Relaxed structures: Ni2InSb

A uniaxial stress strained Ni2InSb along [010]. Positive strain is tensile. Indices refer to the conventional cell of the ordered crystal (Pmn21). The atoms and the rest of the lattice relaxed, so that the only stress is the imposed one.

Ni2InSb (Pmn21), -1% uniaxial strain along [010], relaxed in PBEsol (VASP):
{"group": "Pmn2_1", "cell": {"a": 3.852, "b": 6.037, "c": 5.514}, "sites": [["In", "2a", 0, 0.9421, 0.3776], ["Ni", "2a", 0, 0.2892, 0.6692], ["Ni", "2a", 0, 0.7508, 0.84], ["Sb", "2a", 0, 0.42, 0.1133]]}

Ni2InSb (Pmn21), -2% uniaxial strain along [010], relaxed in PBEsol (VASP):
{"group": "Pmn2_1", "cell": {"a": 3.856, "b": 5.976, "c": 5.565}, "sites": [["In", "2a", 0, 0.9426, 0.3794], ["Ni", "2a", 0, 0.2876, 0.672], ["Ni", "2a", 0, 0.7507, 0.8367], ["Sb", "2a", 0, 0.4218, 0.1119]]}

Ni2InSb (Pmn21), -3% uniaxial strain along [010], relaxed in PBEsol (VASP):
{"group": "Pmn2_1", "cell": {"a": 3.803, "b": 5.915, "c": 5.755}, "sites": [["In", "2a", 0, 0.9476, 0.388], ["Ni", "2a", 0, 0.2837, 0.6799], ["Ni", "2a", 0, 0.7472, 0.8283], ["Sb", "2a", 0, 0.4268, 0.1038]]}

Ni2InSb (Pmn21), -3% uniaxial strain along [010], other dimensions held, relaxed in PBEsol (VASP):
{"group": "Pmn2_1", "cell": {"a": 3.843, "b": 5.915, "c": 5.478}, "sites": [["In", "2a", 0, 0.9396, 0.3768], ["Ni", "2a", 0, 0.2885, 0.6692], ["Ni", "2a", 0, 0.7546, 0.8393], ["Sb", "2a", 0, 0.4201, 0.1147]]}
